Relaxed structures: Hf2Ti2Mn3Ir

Biaxial strain was applied to Hf2Ti2Mn3Ir in the (100) plane. Positive strain is tensile. Indices refer to the conventional cell of the ordered crystal (Pmmm). The atoms and the rest of the lattice relaxed, so that the only stress is the imposed one.

Hf2Ti2Mn3Ir (Pmmm), -0.8% biaxial strain in the (100) plane, spin-polarized, relaxed in PBEsol:
{"group": "Pmmm", "cell": {"a": 3.094, "b": 4.308, "c": 8.605}, "sites": [["Hf", "2r", 0, 0.5, 0.24], ["Ir", "1h", 0.5, 0.5, 0.5], ["Mn", "1f", 0.5, 0.5, 0], ["Mn", "2s", 0.5, 0, 0.2508], ["Ti", "1a", 0, 0, 0], ["Ti", "1c", 0, 0, 0.5]]}

Hf2Ti2Mn3Ir (Pmmm), +0.8% biaxial strain in the (100) plane, spin-polarized, relaxed in PBEsol:
{"group": "Pmmm", "cell": {"a": 3.056, "b": 4.377, "c": 8.744}, "sites": [["Hf", "2r", 0, 0.5, 0.2402], ["Ir", "1h", 0.5, 0.5, 0.5], ["Mn", "1f", 0.5, 0.5, 0], ["Mn", "2s", 0.5, 0, 0.2511], ["Ti", "1a", 0, 0, 0], ["Ti", "1c", 0, 0, 0.5]]}

Hf2Ti2Mn3Ir (Pmmm), +1.6% biaxial strain in the (100) plane, spin-polarized, relaxed in PBEsol:
{"group": "Pmmm", "cell": {"a": 3.039, "b": 4.412, "c": 8.813}, "sites": [["Hf", "2r", 0, 0.5, 0.2403], ["Ir", "1h", 0.5, 0.5, 0.5], ["Mn", "1f", 0.5, 0.5, 0], ["Mn", "2s", 0.5, 0, 0.2511], ["Ti", "1a", 0, 0, 0], ["Ti", "1c", 0, 0, 0.5]]}

Hf2Ti2Mn3Ir (Pmmm), +1.6% biaxial strain in the (100) plane, other dimensions held, spin-polarized, relaxed in PBEsol:
{"group": "Pmmm", "cell": {"a": 3.074, "b": 4.412, "c": 8.813}, "sites": [["Hf", "2r", 0, 0.5, 0.2406], ["Ir", "1h", 0.5, 0.5, 0.5], ["Mn", "1f", 0.5, 0.5, 0], ["Mn", "2s", 0.5, 0, 0.2511], ["Ti", "1a", 0, 0, 0], ["Ti", "1c", 0, 0, 0.5]]}
